Relaxed structures: In5Al2N2P5

One point defect at a time was put into In5Al2N2P5: P-on-N antisite (next to 2 Al and 2 In); H interstitial. The perfect cell has 28 atoms. Its lattice was held, and the atoms relaxed.

A neutral P-on-N antisite (next to 2 Al and 2 In) in In5Al2N2P5 (Imm2), 28-atom cell, relaxed in r2SCAN:
28
Lattice="-3.8651 -3.9417 0 3.8651 -3.9417 0 -1.9326 -1.9708 19.0875" pbc="T T T"
In -3.855 -3.952 0.215
In -0.01 -3.931 0.215
P -1.933 -3.942 1.772
P 1.933 -3.942 1.754
In -1.905 -5.918 3.276
In 1.905 -5.907 3.276
N 0 -1.971 4.299
N 0 -5.912 4.401
In -3.864 -4.004 5.399
In -0.002 -3.879 5.399
P -1.933 -3.942 6.964
P 1.933 -3.942 6.961
Al -1.656 -5.913 8.213
Al 1.656 -5.912 8.213
N 0 -5.912 9.197
P 0 -1.971 9.198
In -0.001 -7.723 10.521
In 0.001 -4.102 10.521
P -1.933 -7.883 12.097
P -1.933 -3.942 12.095
Al -1.982 -5.911 13.376
Al -1.883 -1.972 13.376
P 0 -5.912 14.643
P -3.865 -5.912 14.741
In -0.006 -7.852 16.226
In 0.006 -3.973 16.226
P -1.933 -7.883 17.792
P -1.933 -3.942 17.773

A neutral P-on-N antisite (next to 2 Al and 2 In) in In5Al2N2P5 (Imm2), 28-atom cell, relaxed in PBEsol:
28
Lattice="-3.8521 -3.9337 0 3.8521 -3.9337 0 -1.926 -1.9668 18.9949" pbc="T T T"
In -3.84 -3.946 0.214
In -0.012 -3.922 0.214
P 1.926 -3.934 1.744
P -1.926 -3.934 1.767
In -1.896 -5.907 3.261
In 1.896 -5.894 3.261
N 0 -1.967 4.275
N 0 -5.901 4.385
In -3.85 -3.998 5.372
In -0.002 -3.87 5.372
P -1.926 -3.934 6.934
P 1.926 -3.934 6.93
Al -1.646 -5.901 8.177
Al 1.646 -5.9 8.177
P 0 -1.967 9.135
N 0 -5.901 9.165
In -0.001 -7.71 10.463
In 0.001 -4.091 10.463
P -1.926 -7.867 12.033
P -1.926 -3.934 12.03
Al -1.98 -5.899 13.308
Al -1.872 -1.969 13.308
P 0 -5.901 14.57
P -3.852 -5.901 14.682
In -0.008 -7.831 16.148
In 0.008 -3.97 16.148
P -1.926 -7.867 17.711
P -1.926 -3.934 17.688

A neutral H interstitial in In5Al2N2P5 (Imm2), 28-atom cell, relaxed in r2SCAN:
29
Lattice="-3.8651 -3.9417 0 3.8651 -3.9417 0 -1.9326 -1.9708 19.0875" pbc="T T T"
In 0.192 -4.002 0.25
In -3.673 -3.881 0.25
P -1.759 -3.951 1.816
P 2.106 -3.932 1.816
In -1.862 -5.912 3.383
In -1.841 -1.971 3.375
N 0.085 -5.912 4.465
N 0.082 -1.971 4.483
In -3.792 -3.937 5.559
In 0.074 -3.946 5.559
P -1.863 -3.942 7.144
P 2.002 -3.941 7.145
Al -1.879 -5.912 8.406
Al -1.876 -1.971 8.406
N 0.052 -5.912 9.139
N 0.052 -1.971 9.14
In -3.823 -3.941 10.216
In 0.043 -3.942 10.223
P -1.891 -7.883 11.841
P -1.9 -3.942 11.839
Al -1.916 -5.912 13.128
Al -1.915 -1.971 13.128
P -3.853 -5.95 14.483
P 0.012 -5.875 14.482
In -0.048 -7.883 15.96
In -0.027 -3.942 16.123
P -1.909 -7.883 17.712
P -2.143 -3.941 17.86
H -3.447 -3.942 18.55

A neutral H interstitial in In5Al2N2P5 (Imm2), 28-atom cell, relaxed in PBEsol:
29
Lattice="-3.8521 -3.9337 0 3.8521 -3.9337 0 -1.926 -1.9668 18.9949" pbc="T T T"
In 0.217 -4.006 0.241
In -3.635 -3.861 0.24
P -1.729 -3.941 1.803
P 2.123 -3.927 1.803
In -1.854 -5.9 3.362
In -1.826 -1.967 3.357
N 0.09 -5.901 4.438
N 0.088 -1.967 4.462
In -3.774 -3.927 5.53
In 0.079 -3.94 5.53
P -1.852 -3.934 7.109
P 2 -3.933 7.111
Al -1.873 -5.9 8.374
Al -1.87 -1.968 8.374
N 0.054 -5.901 9.082
N 0.054 -1.966 9.083
In -3.81 -3.933 10.151
In 0.04 -3.934 10.157
P -1.887 -7.867 11.771
P -1.894 -3.934 11.772
Al -1.914 -5.902 13.06
Al -1.914 -1.965 13.06
P -3.846 -5.931 14.42
P 0.006 -5.87 14.42
In -0.061 -7.867 15.899
In -0.063 -3.934 16.031
P -1.94 -7.867 17.607
P -2.156 -3.934 17.801
H -3.445 -3.935 18.546
